Relaxed structures: YRu6As4

One point defect at a time was put into YRu6As4: Ru vacancy (12-fold site); Y interstitial. The perfect cell has 33 atoms. Its lattice was held, and the atoms relaxed.

YRu6As4 (P-6m2), relaxed in r2SCAN:
{"group": "P-6m2", "cell": {"a": 7.126, "c": 3.831}, "sites": [["As", "1c", "1/3", "2/3", 0], ["As", "3k", 0.3781, 0.189, 0.5], ["Ru", "3j", 0.5359, 0.0718, 0], ["Ru", "3k", 0.2009, 0.4017, 0.5], ["Y", "1a", 0, 0, 0]]}

YRu6As4 (P-6m2), relaxed in PBEsol:
{"group": "P-6m2", "cell": {"a": 7.08, "c": 3.815}, "sites": [["As", "1c", "1/3", "2/3", 0], ["As", "3k", 0.3803, 0.1901, 0.5], ["Ru", "3j", 0.5357, 0.0714, 0], ["Ru", "3k", 0.201, 0.4019, 0.5], ["Y", "1a", 0, 0, 0]]}

A neutral Ru vacancy (12-fold site) in YRu6As4 (P-6m2), 33-atom cell, relaxed in r2SCAN:
32
Lattice="-3.5631 -6.1714 3.831 7.1261 0 3.831 -3.5631 6.1714 3.831" pbc="T T T"
Ru -1.404 -3.295 3.828
Ru 1.403 -3.294 3.822
As 3.563 -2.057 3.831
Y 0.008 -0.005 3.831
Ru 3.554 0.432 3.84
Ru -2.178 2.861 3.847
Ru 2.152 2.864 3.834
Y -3.54 6.137 3.836
As -3.602 -2.038 3.879
As -1.539 -4.989 5.746
As 1.542 -5.005 5.746
Ru -3.546 -3.679 5.743
As -0.012 -2.344 5.747
Ru -2.15 -1.261 5.749
As 2.015 1.171 5.742
As 5.123 1.186 5.74
Ru -0.019 2.485 5.728
As 3.604 3.828 5.742
Ru -1.417 4.941 5.715
Ru 1.442 4.938 5.725
Ru 3.571 -3.718 5.768
Ru 2.139 -1.243 5.778
Ru 4.965 -1.226 5.765
As -5.076 1.136 5.75
As -2.029 1.142 5.753
As -3.57 3.841 5.751
As -3.6 -2.033 7.614
Ru 3.56 0.456 7.646
Ru 1.379 -3.308 7.656
Y 0.041 -0.003 7.657
Ru -3.572 0.459 7.668
Ru 2.173 2.859 7.662

A neutral Ru vacancy (12-fold site) in YRu6As4 (P-6m2), 33-atom cell, relaxed in PBEsol:
32
Lattice="-3.5402 -6.1318 3.8152 7.0804 0 3.8152 -3.5402 6.1318 3.8152" pbc="T T T"
Ru -1.4 -3.278 3.812
Y 0.007 -0.004 3.815
Ru 3.535 0.428 3.823
Ru -2.162 2.843 3.831
Ru 2.138 2.851 3.819
Y -3.528 6.1 3.825
As -3.585 -2.022 3.867
As -1.519 -4.951 5.724
As 1.523 -4.967 5.723
Ru -3.527 -3.654 5.722
Ru 3.553 -3.692 5.746
As -0.012 -2.341 5.722
Ru -2.14 -1.25 5.724
Ru 2.127 -1.236 5.75
Ru 4.931 -1.224 5.745
As -5.035 1.114 5.727
As -2.026 1.145 5.728
As 2.017 1.173 5.716
As 5.076 1.182 5.717
Ru -0.015 2.474 5.701
As -3.548 3.799 5.729
As 3.598 3.803 5.718
Ru -1.407 4.907 5.696
Ru 1.434 4.901 5.699
Ru 1.374 -3.285 7.624
As -3.582 -2.016 7.579
Y 0.034 0.005 7.621
Ru -3.548 0.453 7.637
Ru 3.537 0.45 7.615
Ru 2.158 2.842 7.63
Ru -2.144 2.857 7.623
As 0.003 4.086 7.63

A neutral Y interstitial in YRu6As4 (P-6m2), 33-atom cell, relaxed in r2SCAN:
34
Lattice="-3.5631 -6.1714 3.831 7.1261 0 3.831 -3.5631 6.1714 3.831" pbc="T T T"
Y -3.099 -5.059 3.846
Y -0.082 -0.079 3.846
Ru 2.163 2.801 3.831
Ru -2.345 2.86 3.839
As -0.204 4.167 3.831
As -3.624 -2.091 3.941
Ru 3.605 0.331 3.857
Ru -1.348 -3.132 3.974
Ru 1.328 4.855 5.527
Ru 3.565 -3.676 5.587
As -5.032 1.117 5.576
Ru -0.082 2.422 5.628
As 3.573 3.677 5.56
As 1.542 -5.063 5.727
Ru 2.149 -1.305 5.746
As -2.07 1.131 5.747
As 1.952 1.072 5.656
Ru -1.517 4.938 5.727
As -0.008 -2.323 5.836
Ru -5.091 -1.252 5.766
As 5.1 1.1 5.766
As -1.454 -5.029 5.933
Ru 4.91 -1.345 5.906
Ru -2.194 -1.236 5.865
As -3.539 3.703 5.918
Ru -3.597 -3.674 5.965
Ru 1.983 2.636 7.519
Ru 1.459 -3.383 7.636
Y -0.027 0.015 7.646
Ru 3.57 0.357 7.638
As -0.056 4.088 7.552
Y 2.777 5.115 7.647
Ru -3.705 0.505 7.654
Ru -2.142 2.805 7.686

A neutral Y interstitial in YRu6As4 (P-6m2), 33-atom cell, relaxed in PBEsol:
34
Lattice="-3.5402 -6.1318 3.8152 7.0804 0 3.8152 -3.5402 6.1318 3.8152" pbc="T T T"
Y -3.078 -5.039 3.817
Y -0.071 -0.078 3.825
Ru 3.57 0.336 3.841
Ru -2.317 2.829 3.822
Ru 2.131 2.793 3.815
As -0.189 4.133 3.815
As -3.603 -2.083 3.924
Ru -1.338 -3.12 3.951
Ru 1.315 4.824 5.522
Ru 3.54 -3.648 5.566
As -4.981 1.125 5.563
As 1.946 1.07 5.635
Ru -0.081 2.41 5.617
As 3.539 3.638 5.554
As 1.521 -5.025 5.711
Ru 2.136 -1.297 5.723
Ru -5.063 -1.24 5.75
As -2.062 1.127 5.723
As 5.057 1.099 5.735
Ru -1.513 4.909 5.696
As -0.009 -2.317 5.811
Ru -2.183 -1.23 5.829
As -1.437 -4.98 5.892
Ru -3.576 -3.647 5.923
Ru 4.874 -1.337 5.88
As -3.521 3.656 5.883
Ru 1.978 2.623 7.495
As -0.053 4.066 7.522
Ru 1.439 -3.356 7.605
Y -0.023 0.005 7.621
Ru 3.542 0.349 7.601
Ru -3.663 0.496 7.623
Y 2.769 5.09 7.629
Ru -2.127 2.794 7.66
